Relaxed structures: In2S3

In In2S3, one S atom in 18 was replaced by As, Br or Bi. All runs used one cell of 30 atoms, in which the atoms and the lattice relaxed.

In2S3 (R-3c), relaxed in r2SCAN+D3(BJ):
{"group": "R-3c", "cell": {"a": 6.574, "c": 17.638}, "sites": [["In", "12c", 0, 0, 0.1455], ["S", "18e", 0, 0.2997, 0.25]]}

As substituting for S in In2S3 (R-3c), 1 in 18, spin-polarized, relaxed in r2SCAN:
{"group": "C2", "cell": {"a": 11.455, "b": 6.653, "c": 17.768, "beta": 90.6}, "sites": [["As", "2b", 0, 0.3586, 0.5], ["In", "4c", 0.0014, 0.6672, 0.1043], ["In", "4c", 0.0088, 0.6728, 0.3941], ["In", "4c", 0.1642, 0.1664, 0.7311], ["In", "4c", 0.1653, 0.1684, 0.9387], ["In", "4c", 0.1702, 0.168, 0.2279], ["In", "4c", 0.1724, 0.1594, 0.4364], ["S", "2a", 0, 0.967, 0], ["S", "4c", 0.0149, 0.3173, 0.8341], ["S", "4c", 0.021, 0.015, 0.3297], ["S", "4c", 0.1482, 0.8184, 0.5015], ["S", "4c", 0.1494, 0.5182, 0.0003], ["S", "4c", 0.1647, 0.8665, 0.8348], ["S", "4c", 0.1726, 0.4667, 0.331], ["S", "4c", 0.1779, 0.5138, 0.6658], ["S", "4c", 0.1866, 0.8191, 0.1652]]}

As substituting for S in In2S3 (R-3c), 1 in 18, spin-polarized, relaxed in PBEsol:
{"group": "C2", "cell": {"a": 11.484, "b": 6.523, "c": 17.796, "beta": 90.05}, "sites": [["As", "2b", 0, 0.6213, 0.5], ["In", "4c", 0.0005, 0.3328, 0.3887], ["In", "4c", 0.0009, 0.3329, 0.8958], ["In", "4c", 0.1654, 0.8321, 0.7734], ["In", "4c", 0.1664, 0.8353, 0.2685], ["In", "4c", 0.1678, 0.8355, 0.0607], ["In", "4c", 0.1725, 0.8338, 0.5632], ["S", "2a", 0, 0.0358, 0], ["S", "4c", 0.0168, 0.9796, 0.6684], ["S", "4c", 0.0184, 0.6856, 0.1654], ["S", "4c", 0.1454, 0.1888, 0.5], ["S", "4c", 0.1481, 0.4829, 0], ["S", "4c", 0.1668, 0.1327, 0.1643], ["S", "4c", 0.1687, 0.5345, 0.6705], ["S", "4c", 0.1846, 0.1841, 0.8354], ["S", "4c", 0.1871, 0.4809, 0.33]]}

As substituting for S in In2S3 (R-3c), 1 in 18, spin-polarized, relaxed in r2SCAN+D3(BJ):
{"group": "C2", "cell": {"a": 11.408, "b": 6.629, "c": 17.666, "beta": 90.64}, "sites": [["As", "2b", 0, 0.3587, 0.5], ["In", "4c", 0.0014, 0.6669, 0.1045], ["In", "4c", 0.0089, 0.6727, 0.3944], ["In", "4c", 0.1642, 0.1664, 0.7309], ["In", "4c", 0.1652, 0.1682, 0.9389], ["In", "4c", 0.1704, 0.1678, 0.2279], ["In", "4c", 0.1724, 0.16, 0.4364], ["S", "2a", 0, 0.9669, 0], ["S", "4c", 0.0147, 0.3172, 0.834], ["S", "4c", 0.021, 0.0146, 0.3296], ["S", "4c", 0.1482, 0.8194, 0.5017], ["S", "4c", 0.1495, 0.5179, 0.0004], ["S", "4c", 0.1647, 0.8663, 0.8348], ["S", "4c", 0.1725, 0.4669, 0.3311], ["S", "4c", 0.1778, 0.5136, 0.6657], ["S", "4c", 0.1866, 0.8192, 0.1652]]}

Br substituting for S in In2S3 (R-3c), 1 in 18, relaxed in r2SCAN:
{"group": "C2", "cell": {"a": 11.49, "b": 6.671, "c": 18.004, "beta": 91.45}, "sites": [["Br", "2a", 0, 0.0015, 0], ["In", "4c", 0.004, 0.3369, 0.6023], ["In", "4c", 0.0196, 0.3424, 0.8869], ["In", "4c", 0.1588, 0.8336, 0.2341], ["In", "4c", 0.1636, 0.8388, 0.439], ["In", "4c", 0.175, 0.839, 0.7239], ["In", "4c", 0.1889, 0.8075, 0.9285], ["S", "2b", 0, 0.6378, 0.5], ["S", "4c", 0.0111, 0.9888, 0.3351], ["S", "4c", 0.0299, 0.6876, 0.8287], ["S", "4c", 0.1467, 0.479, 0.9992], ["S", "4c", 0.1504, 0.1882, 0.5001], ["S", "4c", 0.1601, 0.537, 0.3352], ["S", "4c", 0.1647, 0.1834, 0.1702], ["S", "4c", 0.1816, 0.1305, 0.8327], ["S", "4c", 0.1894, 0.4875, 0.6652]]}

Br substituting for S in In2S3 (R-3c), 1 in 18, relaxed in PBEsol:
{"group": "C2", "cell": {"a": 11.443, "b": 6.64, "c": 17.869, "beta": 91.31}, "sites": [["Br", "2b", 0, 0.3384, 0.5], ["In", "4c", 0.0039, 0.6697, 0.103], ["In", "4c", 0.018, 0.6763, 0.3872], ["In", "4c", 0.1597, 0.1662, 0.7325], ["In", "4c", 0.1639, 0.1717, 0.9395], ["In", "4c", 0.1742, 0.172, 0.2227], ["In", "4c", 0.1883, 0.1414, 0.429], ["S", "2a", 0, 0.9685, 0], ["S", "4c", 0.0131, 0.3211, 0.8347], ["S", "4c", 0.0306, 0.0217, 0.3283], ["S", "4c", 0.145, 0.8129, 0.5004], ["S", "4c", 0.1494, 0.5222, 0], ["S", "4c", 0.1601, 0.8729, 0.835], ["S", "4c", 0.1667, 0.5188, 0.671], ["S", "4c", 0.1796, 0.461, 0.3327], ["S", "4c", 0.1902, 0.8186, 0.1654]]}

Br substituting for S in In2S3 (R-3c), 1 in 18, relaxed in r2SCAN+D3(BJ):
{"group": "C2", "cell": {"a": 11.435, "b": 6.636, "c": 17.893, "beta": 91.3}, "sites": [["Br", "2b", 0, 0.3343, 0.5], ["In", "4c", 0.0037, 0.6699, 0.1024], ["In", "4c", 0.0179, 0.6766, 0.3876], ["In", "4c", 0.1596, 0.1667, 0.7342], ["In", "4c", 0.164, 0.1716, 0.9391], ["In", "4c", 0.1742, 0.1723, 0.2245], ["In", "4c", 0.1884, 0.1413, 0.4285], ["S", "2a", 0, 0.9707, 0], ["S", "4c", 0.0111, 0.3215, 0.8353], ["S", "4c", 0.0286, 0.0215, 0.329], ["S", "4c", 0.1467, 0.8121, 0.4994], ["S", "4c", 0.1505, 0.5211, 0], ["S", "4c", 0.1608, 0.8696, 0.8354], ["S", "4c", 0.1651, 0.5167, 0.6708], ["S", "4c", 0.181, 0.4652, 0.3333], ["S", "4c", 0.1887, 0.8212, 0.1652]]}

Bi substituting for S in In2S3 (R-3c), 1 in 18, spin-polarized, relaxed in r2SCAN:
{"group": "C2", "cell": {"a": 11.66, "b": 6.558, "c": 18.141, "beta": 90.58}, "sites": [["Bi", "2a", 0, 0.0295, 0], ["In", "4c", 0.0032, 0.3358, 0.6019], ["In", "4c", 0.01, 0.3377, 0.8816], ["In", "4c", 0.1621, 0.8301, 0.2374], ["In", "4c", 0.1675, 0.8317, 0.4401], ["In", "4c", 0.1684, 0.8373, 0.7238], ["In", "4c", 0.1913, 0.8179, 0.9294], ["S", "2b", 0, 0.6348, 0.5], ["S", "4c", 0.0147, 0.9841, 0.3366], ["S", "4c", 0.0204, 0.6886, 0.8275], ["S", "4c", 0.1438, 0.48, 0.9988], ["S", "4c", 0.149, 0.1835, 0.5], ["S", "4c", 0.1645, 0.5329, 0.3388], ["S", "4c", 0.1773, 0.135, 0.8256], ["S", "4c", 0.1787, 0.1875, 0.1766], ["S", "4c", 0.1859, 0.4858, 0.662]]}

Bi substituting for S in In2S3 (R-3c), 1 in 18, spin-polarized, relaxed in PBEsol (doubtful):
{"group": "C2", "cell": {"a": 11.64, "b": 6.505, "c": 18.016, "beta": 90.42}, "sites": [["Bi", "2a", 0, 0.0277, 0], ["In", "4c", 0.0034, 0.3366, 0.6027], ["In", "4c", 0.0087, 0.3391, 0.8804], ["In", "4c", 0.1626, 0.8296, 0.2367], ["In", "4c", 0.1672, 0.8384, 0.7234], ["In", "4c", 0.168, 0.8321, 0.4408], ["In", "4c", 0.1925, 0.8154, 0.9308], ["S", "2b", 0, 0.6337, 0.5], ["S", "4c", 0.0162, 0.983, 0.3368], ["S", "4c", 0.0207, 0.6928, 0.8281], ["S", "4c", 0.1399, 0.4739, 0.999], ["S", "4c", 0.1479, 0.1859, 0.4999], ["S", "4c", 0.1652, 0.5347, 0.3388], ["S", "4c", 0.1767, 0.133, 0.8265], ["S", "4c", 0.1794, 0.1895, 0.1768], ["S", "4c", 0.1865, 0.4851, 0.6623]]}

Bi substituting for S in In2S3 (R-3c), 1 in 18, spin-polarized, relaxed in r2SCAN+D3(BJ):
{"group": "C2", "cell": {"a": 11.615, "b": 6.531, "c": 18.028, "beta": 90.6}, "sites": [["Bi", "2a", 0, 0.027, 0], ["In", "4c", 0.0033, 0.3359, 0.6021], ["In", "4c", 0.0099, 0.3378, 0.8822], ["In", "4c", 0.1619, 0.8301, 0.2371], ["In", "4c", 0.1675, 0.8318, 0.4401], ["In", "4c", 0.1685, 0.8376, 0.7238], ["In", "4c", 0.1913, 0.8175, 0.9295], ["S", "2b", 0, 0.6353, 0.5], ["S", "4c", 0.0145, 0.9842, 0.3366], ["S", "4c", 0.0206, 0.6885, 0.8276], ["S", "4c", 0.1435, 0.4798, 0.999], ["S", "4c", 0.149, 0.1837, 0.5], ["S", "4c", 0.1644, 0.5327, 0.3387], ["S", "4c", 0.1774, 0.1355, 0.826], ["S", "4c", 0.1783, 0.1877, 0.1766], ["S", "4c", 0.186, 0.486, 0.6621]]}
